Relaxed structures: HfZr2O6

In HfZr2O6 at 2 GPa, every O atom was replaced by S or Se. Each began in the structure of HfZr2O6, and the atoms and the lattice relaxed at 2 GPa within its symmetry.

HfZr2S6 (P-3m1), at 2 GPa, relaxed in PBE (Quantum ESPRESSO):
{"group": "P-3m1", "cell": {"a": 4.713, "c": 8.839}, "sites": [["Hf", "1b", 0, 0, 0.5], ["S", "2c", 0, 0, 0.2142], ["S", "2d", "1/3", "2/3", 0.1212], ["S", "2d", "1/3", "2/3", 0.5432], ["Zr", "2d", "1/3", "2/3", 0.8329]]}

HfZr2Se6 (P-3m1), at 2 GPa, relaxed in PBE (Quantum ESPRESSO):
{"group": "P-3m1", "cell": {"a": 4.611, "c": 11.361}, "sites": [["Hf", "1b", 0, 0, 0.5], ["Se", "2c", 0, 0, 0.2528], ["Se", "2d", "1/3", "2/3", 0.0827], ["Se", "2d", "1/3", "2/3", 0.5814], ["Zr", "2d", "1/3", "2/3", 0.8324]]}
